Crystal record: PtCuIn2 (P4/mmm)

This crystal was built from PtCuAl2 (P4/mmm; itself made from AlCu by substitution) by replacing Al by In.

How was it computed?
VASP relaxed the cell in PBE, with PBE PAW potentials (Cu, In_d, Pt), a 500 eV cutoff, Gaussian smearing of 0.1 eV. A copy was also relaxed with the machine-learned potential PET-OMat-S.

Computing times, on virtual CPUs of a shared server
Method | k-points | One run
PBE (VASP) | 9×9×11 | 93 s on 1 CPU
TPSS (VASP) | 9×9×11 | 3.3 min on 2 CPUs
PET-OMat-S | n/a | under 1 s on 1 CPU
One run is the wall time to compute the 4-atom cell from scratch, at fixed geometry with those k-points, plus any analysis of its bands, orbitals and charges, which differs between methods.

The plasma energy is the unscreened one, from the bands' slopes on the Fermi surface, which was sampled on a fine grid of its own, and not on the k-mesh. It is not the plasmon's energy, which is shifted by transitions between bands. Among metals that have been measured, Drude fits to optical data mostly come within 10% of such values for simple and noble metals. They are up to about 40% lower for transition metals and their compounds, and lower still for strongly correlated ones. The mean over directions is a root mean square. Spin-orbit coupling can matter with Pt: in tests on metals with 5d elements, it lowered the plasma energy by 5% typically and 17% at most. The product ρλ of resistivity and mean free path follows from the Fermi surface alone, which was sampled on a fine grid of its own, and not on the k-mesh. It assumes one mean free path λ for all electrons, and gives neither ρ nor λ by itself. The smaller it is, the less resistivity a thin film's or wire's surfaces add. As a guide to real films it is rough: among metals that have been measured, fits to resistivity against thickness match it for some, and are larger for most, at times tenfold. The mean over directions is a harmonic one. Spin-orbit coupling can matter with Pt: in tests on W and Pt, it raised ρλ by 10 to 25%.

What does the calculation predict?
Property | PBE | PET-OMat-S
Formation energy (eV/atom) | −0.136 | −0.146
Volume per atom (Å³) | 17.90 | 17.90
Drude plasma energy (mean over directions), in eV | 7.09 | n/a
Resistivity times mean free path, ρλ (mean over directions), in 10⁻¹⁶ Ω m² | 11.28 | n/a

It has no band gap in PBE.

What is known of its stability?
At 0 K, PET-OMat-S finds it unstable, with imaginary vibration in a supercell of 64 atoms (down to 31i cm⁻¹).

Where are the atoms?
The crystal is tetragonal (P4/mmm). Its primitive cell in POSCAR format:
PtCuIn2
1.0
4.4417 0 0
0 4.4417 0
0 0 3.6295
In Cu Pt
2 1 1
Direct
0 0.5 0
0.5 0 0
0.5 0.5 0.5
0 0 0.5